Relaxed structures: FeCoMnNi

A uniaxial stress strained FeCoMnNi along [100]. Positive strain is tensile. Indices refer to the conventional cell of the ordered crystal (Pmmm). On the tetragonal axes of the simpler crystal in which Fe and Co aren't told apart, [100] is of the type <100>. The atoms and the rest of the lattice relaxed, so that the only stress is the imposed one.

FeCoMnNi (Pmmm), -2% uniaxial strain along [100], spin-polarized, relaxed in PBEsol (VASP):
{"group": "Pmmm", "cell": {"a": 3.384, "b": 3.479, "c": 3.504}, "sites": [["Co", "1f", 0.5, 0.5, 0], ["Fe", "1a", 0, 0, 0], ["Mn", "1d", 0.5, 0, 0.5], ["Ni", "1g", 0, 0.5, 0.5]]}

FeCoMnNi (Pmmm), -1% uniaxial strain along [100], spin-polarized, relaxed in PBEsol (VASP):
{"group": "Pmmm", "cell": {"a": 3.419, "b": 3.466, "c": 3.49}, "sites": [["Co", "1f", 0.5, 0.5, 0], ["Fe", "1a", 0, 0, 0], ["Mn", "1d", 0.5, 0, 0.5], ["Ni", "1g", 0, 0.5, 0.5]]}

FeCoMnNi (Pmmm), +1% uniaxial strain along [100], spin-polarized, relaxed in PBEsol (VASP):
{"group": "Pmmm", "cell": {"a": 3.445, "b": 3.463, "c": 3.488}, "sites": [["Co", "1d", 0.5, 0, 0.5], ["Fe", "1a", 0, 0, 0], ["Mn", "1g", 0, 0.5, 0.5], ["Ni", "1f", 0.5, 0.5, 0]]}

FeCoMnNi (Pmmm), +2% uniaxial strain along [100], spin-polarized, relaxed in PBEsol (VASP):
{"group": "Pmmm", "cell": {"a": 3.436, "b": 3.45, "c": 3.522}, "sites": [["Co", "1d", 0.5, 0, 0.5], ["Fe", "1a", 0, 0, 0], ["Mn", "1g", 0, 0.5, 0.5], ["Ni", "1f", 0.5, 0.5, 0]]}

FeCoMnNi (Pmmm), +2% uniaxial strain along [100], other dimensions held, spin-polarized, relaxed in PBEsol (VASP):
{"group": "Pmmm", "cell": {"a": 3.455, "b": 3.476, "c": 3.522}, "sites": [["Co", "1d", 0.5, 0, 0.5], ["Fe", "1a", 0, 0, 0], ["Mn", "1g", 0, 0.5, 0.5], ["Ni", "1f", 0.5, 0.5, 0]]}
